Relaxed structures: NO2

In NO2, every O atom was replaced by S or Se. Each began in the structure of NO2, and the atoms and the lattice relaxed within its symmetry.

NO2 (Im-3), relaxed in r2SCAN+D3(BJ) (VASP):
{"group": "Im-3", "cell": {"a": 7.609}, "sites": [["N", "12d", 0, 0, 0.3823], ["O", "24g", 0, 0.3216, 0.1451]]}

NO2 (Im-3), relaxed in rev-vdW-DF2 (VASP):
{"group": "Im-3", "cell": {"a": 7.734}, "sites": [["N", "12d", 0, 0, 0.3817], ["O", "24g", 0, 0.3216, 0.1436]]}

NO2 (Im-3), relaxed in PBEsol+D3(BJ) (GPAW):
{"group": "Im-3", "cell": {"a": 7.846}, "sites": [["N", "12d", 0, 0, 0.3852], ["O", "24g", 0, 0.3269, 0.1402]]}

NO2 (Im-3), relaxed in BEEF-vdW (VASP):
{"group": "Im-3", "cell": {"a": 8.044}, "sites": [["N", "12d", 0, 0, 0.3829], ["O", "24g", 0, 0.3247, 0.1378]]}

NO2 (Im-3), relaxed in HSE06+D3(BJ) (VASP):
{"group": "Im-3", "cell": {"a": 7.791}, "sites": [["N", "12d", 0, 0, 0.3893], ["O", "24g", 0, 0.3301, 0.1406]]}

NS2 (Im-3), unstable to distortion according to a learned potential, relaxed in r2SCAN+D3(BJ) (VASP) (doubtful: two programs disagree under rev-vdW-DF2):
{"group": "Im-3", "cell": {"a": 9.039}, "sites": [["N", "12d", 0, 0, 0.3673], ["S", "24g", 0, 0.327, 0.1655]]}

NS2 (Im-3), unstable to distortion according to a learned potential, relaxed in rev-vdW-DF2 (VASP) (doubtful: two programs disagree under rev-vdW-DF2):
{"group": "Im-3", "cell": {"a": 8.993}, "sites": [["N", "12d", 0, 0, 0.368], ["S", "24g", 0, 0.3254, 0.1673]]}

NS2 (Im-3), unstable to distortion according to a learned potential, relaxed in BEEF-vdW (VASP):
{"group": "Im-3", "cell": {"a": 9.843}, "sites": [["N", "12d", 0, 0, 0.3744], ["S", "24g", 0, 0.3342, 0.1522]]}

NS2 (Im-3), unstable to distortion according to a learned potential, relaxed in HSE06+D3(BJ) (VASP):
{"group": "Im-3", "cell": {"a": 9.014}, "sites": [["N", "12d", 0, 0, 0.3687], ["S", "24g", 0, 0.3298, 0.165]]}

NSe2 (Im-3), unstable to distortion according to a learned potential, relaxed in r2SCAN+D3(BJ) (VASP):
{"group": "Im-3", "cell": {"a": 9.409}, "sites": [["N", "12d", 0, 0, 0.3725], ["Se", "24g", 0, 0.3223, 0.1748]]}

NSe2 (Im-3), unstable to distortion according to a learned potential, relaxed in rev-vdW-DF2 (VASP):
{"group": "Im-3", "cell": {"a": 9.349}, "sites": [["N", "12d", 0, 0, 0.3734], ["Se", "24g", 0, 0.3207, 0.1778]]}

NSe2 (Im-3), unstable to distortion according to a learned potential, relaxed in PBEsol+D3(BJ) (GPAW):
{"group": "Im-3", "cell": {"a": 8.892}, "sites": [["N", "12d", 0, 0, 0.3731], ["Se", "24g", 0, 0.3188, 0.1869]]}

NSe2 (Im-3), unstable to distortion according to a learned potential, relaxed in BEEF-vdW (VASP):
{"group": "Im-3", "cell": {"a": 9.994}, "sites": [["N", "12d", 0, 0, 0.375], ["Se", "24g", 0, 0.3253, 0.1657]]}

NSe2 (Im-3), unstable to distortion according to a learned potential, relaxed in HSE06+D3(BJ) (VASP):
{"group": "Im-3", "cell": {"a": 9.238}, "sites": [["N", "12d", 0, 0, 0.373], ["Se", "24g", 0, 0.3231, 0.1768]]}
